Rb3MnCl5 (I4/mcm)

This crystal was derived from Cs3MnCl5 (I4/mcm) by replacing Cs by Rb.

How was it computed?
r2SCAN: meta-GGA DFT, gave the structure
HSE06: hybrid DFT, relaxed for itself

Computing times, on virtual CPUs of a shared AMD EPYC server
Method | k-points | One run
r2SCAN | 4×4×4 | 90 s on 2 CPUs
r2SCAN+rVV10 | 4×4×4 | 47 s on 4 CPUs
HSE06 | 2×2×2 | 79 s on 2 CPUs
HISS | 2×2×2 | 86 s on 2 CPUs
PBEsol+DMFT (w2dynamics) | 4×4×4 | not given
One run is the wall time to compute the 18-atom cell from scratch, at fixed geometry with those k-points, plus any analysis of its bands, orbitals and charges, which differs between methods. Semilocal runs correct the energies, forces and stresses of HSE06 and HISS for a coarse k-mesh, and a single run's time leaves them out. DMFT's k-points and times are for primitive cells, which can have fewer atoms, and one run covers its bands and all the iterations of its loop.

The formation energy's elemental references include antiferromagnetic fcc Mn. The HSE06 k-mesh is coarse, which can put its gap about 0.05 eV off. Bulk Rb3MnCl5 was computed with parallel spins. At its relaxed geometry under PBEsol, one antiparallel start ends within 15 meV per magnetic atom, so the true order is left open.

Where are the atoms?
The crystal is tetragonal (I4/mcm). Its primitive cell in extended XYZ format, in Å:
18
Lattice="-4.3903 4.3903 7.2656 4.3903 -4.3903 7.2656 4.3903 4.3903 -7.2656" pbc="T T T"
Cl 0 0 0
Cl 0 0 7.266
Cl 1.304 5.694 5.069
Cl 3.087 -1.304 2.197
Cl 3.087 1.304 5.069
Cl 1.304 3.087 2.197
Cl -1.304 3.087 5.069
Cl 5.694 1.304 2.197
Cl 5.694 -1.304 5.069
Cl -1.304 5.694 2.197
Mn 0 4.39 3.633
Mn 4.39 0 3.633
Rb 0 0 3.633
Rb 0 0 10.898
Rb 1.408 5.799 0
Rb 2.982 -1.408 7.266
Rb 2.982 1.408 0
Rb 1.408 2.982 7.266

What does the calculation predict?
Band gap (eV): r2SCAN gives 4.00, HSE06 gives 5.35
Formation energy (eV/atom): r2SCAN gives −2.063, HSE06 gives −1.943
Spin moment per atom (μB): r2SCAN gives 0.56, HSE06 gives 0.56
Volume per atom (Å³): r2SCAN gives 31.12, HSE06 gives 32.58

In r2SCAN the valence edge is mainly Cl p and Mn d; the conduction edge is mainly Mn d. PBEsol in a DFT program disagrees on the band gap, giving 2.65 eV. Dynamical mean-field theory (PBEsol+DMFT in w2dynamics; U = 6.8 eV and J = 0.76 eV on Mn d; a static U of 4 eV on Cl p) describes the paramagnet at 600 K. Such results depend on U and J, and a gap is typically 0.6 eV off. The paramagnet is an insulator, whose states are 72% Mn d just below the gap and 54% just above. It has a gap of about 4.6 eV and unscreened d moments of up to 4.8 μB.

What is known of its stability?
At 0 K, PBEsol in a DFT program finds no imaginary vibration at the zone centre, though the hybrid HISS in a DFT program finds a vibration that is very soft or unstable.